Relaxed structures: Nb3W3C5

A uniaxial stress strained Nb3W3C5 along [100]. Positive strain is tensile. Indices refer to the conventional cell of the ordered crystal (Cm). The atoms and the rest of the lattice relaxed, so that the only stress is the imposed one.

Nb3W3C5 (Cm), +0.8% uniaxial strain along [100], relaxed in PBE (Quantum ESPRESSO):
{"group": "Cm", "cell": {"a": 5.454, "b": 9.417, "c": 5.377, "beta": 110.13}, "sites": [["C", "2a", 0.491, 0, 0.4867], ["C", "4b", 0.0037, 0.1631, 0.5024], ["C", "4b", 0.4918, 0.1649, 0.0006], ["Nb", "2a", 0.2391, 0.5, 0.2633], ["Nb", "4b", 0.2422, 0.3266, 0.745], ["W", "2a", 0.2717, 0, 0.731], ["W", "4b", 0.2615, 0.1781, 0.2615]]}

Nb3W3C5 (Cm), +1.6% uniaxial strain along [100], relaxed in PBE (Quantum ESPRESSO):
{"group": "Cm", "cell": {"a": 5.497, "b": 9.402, "c": 5.369, "beta": 110.26}, "sites": [["C", "2a", 0.4917, 0, 0.4874], ["C", "4b", 0.0036, 0.1629, 0.5022], ["C", "4b", 0.492, 0.1653, 0.0008], ["Nb", "2a", 0.2379, 0.5, 0.2637], ["Nb", "4b", 0.2416, 0.3264, 0.7449], ["W", "2a", 0.2712, 0, 0.7289], ["W", "4b", 0.2624, 0.1778, 0.2621]]}

Nb3W3C5 (Cm), +2.4% uniaxial strain along [100], relaxed in PBE (Quantum ESPRESSO):
{"group": "Cm", "cell": {"a": 5.54, "b": 9.386, "c": 5.361, "beta": 110.39}, "sites": [["C", "2a", 0.4923, 0, 0.4879], ["C", "4b", 0.0036, 0.1628, 0.5021], ["C", "4b", 0.4922, 0.1657, 0.0009], ["Nb", "2a", 0.2367, 0.5, 0.264], ["Nb", "4b", 0.2411, 0.3261, 0.745], ["W", "2a", 0.2708, 0, 0.727], ["W", "4b", 0.2633, 0.1777, 0.2625]]}

Nb3W3C5 (Cm), +2.4% uniaxial strain along [100], other dimensions held, relaxed in PBE (Quantum ESPRESSO):
{"group": "Cm", "cell": {"a": 5.54, "b": 9.432, "c": 5.402, "beta": 110.45}, "sites": [["C", "2a", 0.4918, 0, 0.4874], ["C", "4b", 0.0039, 0.1624, 0.5024], ["C", "4b", 0.4917, 0.1655, 0.0011], ["Nb", "2a", 0.2349, 0.5, 0.2645], ["Nb", "4b", 0.2409, 0.3256, 0.7447], ["W", "2a", 0.2717, 0, 0.725], ["W", "4b", 0.2643, 0.1789, 0.2634]]}
